Relaxed structures: Ta2NbMo2C5

In Ta2NbMo2C5, every Ta atom was replaced by V, Zr or Hf. Each began in the structure of Ta2NbMo2C5, and the atoms and the lattice relaxed within its symmetry.

Hf2NbMo2C5 (I4/mmm), held on the lattice of Ta2NbMo2C5, relaxed in PBE (VASP):
{"group": "I4/mmm", "cell": {"a": 3.133, "c": 22.265}, "sites": [["C", "2a", 0, 0, 0], ["C", "4e", 0, 0, 0.1973], ["C", "4e", 0, 0, 0.402], ["Hf", "4e", 0, 0, 0.3017], ["Mo", "4e", 0, 0, 0.0978], ["Nb", "2b", 0, 0, 0.5]]}
